Relaxed structures: Sn

The outermost plane of Sn on both faces of a (110) film of Sn was replaced by Si, Ge or Bi. The film has 16 atoms in its cell. They relaxed, at the in-plane lattice that an earlier step gave it.

A (110) film of Sn, about 8 Å thick, relaxed in PBEsol:
16
Lattice="5.9934 0 0 0 8.476 0 0 0 20.4558" pbc="T T F"
Sn 4.495 1.141 6.493
Sn 1.498 0.937 6.857
Sn 4.495 4.081 7.514
Sn 1.498 3.832 7.89
Sn 4.495 7.167 8.411
Sn 1.498 7.1 8.856
Sn 4.495 1.687 9.529
Sn 1.498 1.604 9.93
Sn 4.495 4.753 10.526
Sn 1.498 4.67 10.927
Sn 4.495 7.733 11.6
Sn 1.498 7.666 12.045
Sn 4.495 2.525 12.566
Sn 1.498 2.276 12.942
Sn 4.495 5.42 13.599
Sn 1.498 5.216 13.963

A (110) film of Sn, about 8 Å thick, with Si for the outermost Sn, relaxed in PBEsol:
16
Lattice="5.9934 0 0 0 8.476 0 0 0 20.4707" pbc="T T F"
Si 4.495 1.137 6.853
Sn 1.498 1.265 7.137
Sn 4.495 3.94 7.302
Sn 1.498 4.193 7.971
Sn 4.495 7.152 8.248
Sn 1.498 7.216 8.983
Sn 4.495 1.599 9.5
Sn 1.498 1.718 10.186
Sn 4.495 4.639 10.285
Sn 1.498 4.758 10.971
Sn 4.495 7.617 11.488
Sn 1.498 7.681 12.222
Sn 4.495 2.164 12.5
Sn 1.498 2.417 13.169
Sn 4.495 5.092 13.334
Si 1.498 5.22 13.617

A (110) film of Sn, about 8 Å thick, with Ge for the outermost Sn, relaxed in PBEsol:
16
Lattice="5.9934 0 0 0 8.476 0 0 0 20.4707" pbc="T T F"
Ge 4.495 1.109 6.727
Sn 1.498 1.174 7.087
Sn 4.495 3.969 7.346
Sn 1.498 4.103 7.985
Sn 4.495 7.147 8.317
Sn 1.498 7.165 8.944
Sn 4.495 1.611 9.48
Sn 1.498 1.705 10.13
Sn 4.495 4.652 10.341
Sn 1.498 4.746 10.991
Sn 4.495 7.668 11.526
Sn 1.498 7.686 12.153
Sn 4.495 2.254 12.486
Sn 1.498 2.388 13.125
Sn 4.495 5.183 13.384
Ge 1.498 5.248 13.743

A (110) film of Sn, about 8 Å thick, with Bi for the outermost Sn, relaxed in PBEsol:
16
Lattice="5.9934 0 0 0 8.476 0 0 0 20.4707" pbc="T T F"
Bi 4.495 1.142 6.503
Sn 1.498 0.854 6.878
Sn 4.495 4.25 7.551
Sn 1.498 3.769 7.804
Sn 4.495 7.211 8.463
Sn 1.498 7.038 8.896
Sn 4.495 1.799 9.573
Sn 1.498 1.59 9.889
Sn 4.495 4.767 10.582
Sn 1.498 4.558 10.898
Sn 4.495 7.795 11.575
Sn 1.498 7.622 12.007
Sn 4.495 2.588 12.666
Sn 1.498 2.107 12.92
Sn 4.495 5.503 13.593
Bi 1.498 5.215 13.968
